Trigonal Ta2CGe from first principles

Ta2CGe was derived from Ta2CSi (R-3m; itself made from TaC by substitution) by replacing Si by Ge.

Method
The geometry is from PBEsol (GPAW, 550 eV cutoff) under symmetry constraints. Values from the machine-learned potential PET-MAD-S 1.6 follow a separate relaxation.

Computing times, on virtual CPUs of a shared server
Method | k-points | One run
PBEsol (GPAW) | 13×13×13 | 1.9 min on 8 CPUs
r2SCAN (VASP) | 13×13×13 | not given
PET-MAD-S 1.6 | n/a | under 1 s on 1 CPU
One run is the wall time to compute the 4-atom cell from scratch, at fixed geometry with those k-points, plus any analysis of its bands, orbitals and charges, which differs between methods.

The density of states is a broadened average over interpolated bands, and can be 20% or more from the value at the Fermi level itself. The formation energy's elemental references include diamond-cubic C. The Fermi velocity is from interpolated bands, which at times puts it 10 to 20% too low.

Structure
{"space_group": "R-3m (No. 166, hexagonal axes)", "abc_angstrom": [3.15, 3.15, 19.851], "angles": [90, 90, 120], "sites": [["C", "3a", 0, 0, 0], ["Ge", "3b", 0, 0, 0.5], ["Ta", "6c", 0, 0, 0.2743]]}

Properties
Formation energy (eV/atom): PBEsol gives −0.441, PET-MAD-S 1.6 gives −0.498
Volume per atom (Å³): PBEsol gives 14.22, PET-MAD-S 1.6 gives 14.24
Bulk modulus (GPa): PET-MAD-S 1.6 gives 165
Density of states at E_F (states/eV per atom): PBEsol gives 0.57
Mean Fermi velocity (10⁵ m/s): PBEsol gives 5.7

It has no band gap in PBEsol, and the states at the Fermi level are mainly Ta d.

Stability
At 0 K, PET-MAD-S 1.6 finds no imaginary vibration in a supercell of 16 atoms.